HfV2N2 (Immm)

This crystal was modelled from HfTi2N2 (Immm) by replacing Ti by V.

How was it computed?
We optimised the atoms and lattice with plane-wave r2SCAN, keeping the symmetry. For comparison we relaxed it with the hybrid HSE06, PBEsol and the machine-learned potential PET-OMAD-S.

Computing times, on virtual CPUs of a shared AMD EPYC server
Method | k-points | One run
r2SCAN | 13×13×13 | 66 s on 1 CPU
PBEsol | 13×13×13 | 40 s on 1 CPU
r2SCAN+SOC | 13×13×13 | 88 s on 2 CPUs
HSE06 | 11×11×11 | 33 s on 8 CPUs
PET-OMAD-S | n/a | under 1 s on 1 CPU
PBEsol+DMFT (w2dynamics) | 12×12×12 | not given
One run is the wall time to compute the 5-atom cell from scratch, at fixed geometry with those k-points, plus any analysis of its bands, orbitals and charges, which differs between methods. DMFT's k-points and times are for primitive cells, which can have fewer atoms, and one run covers its bands and all the iterations of its loop.

HSE06 tends to make a metal's bands too wide and its moments too large, so a GGA is often nearer to measurement. The density of states is a broadened average over interpolated bands, and can be 20% or more from the value at the Fermi level itself.

Where are the atoms?
The crystal is orthorhombic, Immm (No. 71), with a = 3.022 Å, b = 3.893 Å, c = 9.782 Å. Its sites are N 4j (1/2, 0, 0.164); V 4i (0, 0, 0.302); Hf 2a (0, 0, 0).

What is known of its stability?
At 0 K, PBEsol finds no imaginary vibration at the zone centre.

What does the calculation predict?
Property | r2SCAN | HSE06 | PBEsol | PET-OMAD-S
Formation energy (eV/atom) | −1.304 | −1.246 | −1.332 | −1.329
Volume per atom (Å³) | 11.51 | 11.35 | 11.32 | 11.38
Bulk modulus (GPa) | 241 | 253 | 244 | 207
Density of states at E_F (states/eV per atom) | 0.60 | 0.43 | 0.59 | n/a
Shear modulus (GPa) | 129 | 137 | 133 | 112
Debye temperature from elasticity (K) | 560 | 575 | 565 | 521
Highest phonon at Γ (cm⁻¹) | n/a | n/a | 681 | 665

It has no band gap in r2SCAN, and the states at the Fermi level are mainly V d. It has none in HSE06 either. Dynamical mean-field theory (PBEsol+DMFT in w2dynamics; U = 5.8 eV and J = 0.64 eV on V d; a static U of 6 eV on N p) describes the paramagnet at 600 K. Such results depend on U and J, and some true Mott insulators stay metals. The paramagnet is a Fermi liquid. It has a mass enhancement of 1.3 and no large unscreened d moment.